Crystal record: Cs4RhAuC4 (P-3m1)

The starting structure is that of Cs2PtC2 (P-3m1), with Pt replaced by equal parts of Rh and Au in one ordered arrangement.

We optimised the atoms and lattice with plane-wave PBEsol in Quantum ESPRESSO, keeping the symmetry. We then ran the hybrid HSE06@PBE (GPAW) and optB88-vdW (VASP) on the result. For comparison we relaxed it with the machine-learned potential PET-OMat-S.

Computing times, on virtual CPUs of a shared server
Method | k-points | One run
PBEsol (Quantum ESPRESSO) | 6×6×3 | 3 min on 4 CPUs
optB88-vdW (VASP) | 6×6×3 | not given
HSE06@PBE (GPAW) | 3×3×2 | not given
PET-OMat-S | n/a | under 1 s on 1 CPU
One run is the wall time to compute the 10-atom cell from scratch, at fixed geometry with those k-points, plus any analysis of its bands, orbitals and charges, which differs between methods.

The HSE06@PBE k-mesh misses a band edge, which was reached by a step of 0.16 eV along the PBEsol bands. The formation energy's elemental references include diamond-cubic C.

The crystal is trigonal, P-3m1 (No. 164), with a = 5.617 Å, c = 10.444 Å. Its sites are C 2c (0, 0, 0.1881), 2c (0, 0, 0.3104); Rh 1a (0, 0, 0); Cs 2d (1/3, 2/3, 0.1134), 2d (2/3, 1/3, 0.3210); Au 1b (0, 0, 1/2).

At 0 K, PET-OMat-S finds a vibration that is very soft or unstable. In PBEsol it is unstable against its elements.

Property | Method and value
Band gap (eV) | PBEsol gives 0.88, HSE06@PBE gives 1.59, optB88-vdW gives 0.78
Formation energy (eV/atom) | PBEsol gives 0.150, PET-OMat-S gives 0.106
Volume per atom (Å³) | PBEsol gives 28.53, PET-OMat-S gives 30.30
Bulk modulus (GPa) | PET-OMat-S gives 30

In PBEsol the gap is direct; the valence edge is mainly Rh d.